Tetragonal LiGaTe2 from first principles

This crystal was modelled from LiGaS2 (P-4m2) by replacing S by Te.

r2SCAN: meta-GGA DFT (VASP), gave the structure
HSE06: hybrid DFT (VASP), at the r2SCAN geometry

Computing times, on virtual CPUs of a shared AMD EPYC server
Method | k-points | One run
r2SCAN (VASP) | 7×7×5 | 49 s on 1 CPU
MGGAC (VASP) | 7×7×5 | 64 s on 1 CPU
rSCAN (VASP) | 7×7×5 | 71 s on 1 CPU
PBE0 (VASP) | 4×4×3 | 1.9 min on 2 CPUs
HSE06 (VASP) | 4×4×3 | 2 min on 2 CPUs
One run is the wall time to compute the 4-atom cell from scratch, at fixed geometry with those k-points, plus any analysis of its bands, orbitals and charges, which differs between methods.

Spin-orbit coupling is left out of the properties listed below, though the crystal holds Te. For the thermal conductivity, force constants were fitted to randomly displaced supercells, with k-meshes of their own, for the phonons' Boltzmann equation with three-phonon, four-phonon and isotope scattering. The crystal is perfect, ordered and at its 0 K volume, and conduction and scattering by electrons are left out. With r2SCAN or PBEsol, half of about 90 measured crystals came within a fifth and nine in ten within a factor of 2, not counting the softest and most anharmonic, for which no value is given. Where no program gave Born charges under r2SCAN, PBEsol's were used, which in eleven tests changed a value by up to 4%. A learned potential lacks long-range dipole forces, and is typically 10 to 25% from DFT.

The crystal is tetragonal (P-4m2). Its primitive cell in extended XYZ format, in Å:
4
Lattice="4.2616 0 0 0 4.2616 0 0 0 6.5312" pbc="T T T"
Li 0 0 0
Te 0 2.131 1.693
Te 2.131 0 4.838
Ga 2.131 2.131 3.266

At 0 K, PBEsol in the program Quantum ESPRESSO finds no imaginary vibration at the zone centre.

Band gap (eV): r2SCAN gives 1.05, HSE06 gives 1.48
Formation energy (eV/atom): r2SCAN gives −0.728
Volume per atom (Å³): r2SCAN gives 29.65
Mean lattice thermal conductivity at 300 K (W/(m K)): r2SCAN gives 11.4

In r2SCAN the gap is direct; the valence edge is mainly Te p; the conduction edge is mainly Ga s, Te p and Te s. PBEsol+SOC in the program GPAW disagrees on the band gap, giving 0.36 eV. PBE0 typically makes a semiconductor's gap 0.5 eV too wide. The hybrid PBE0 in the program VASP disagrees on the band gap, giving 2.14 eV.

A sample of this composition has been made, with a cell that fits I-42d (Atuchin et al., 2018).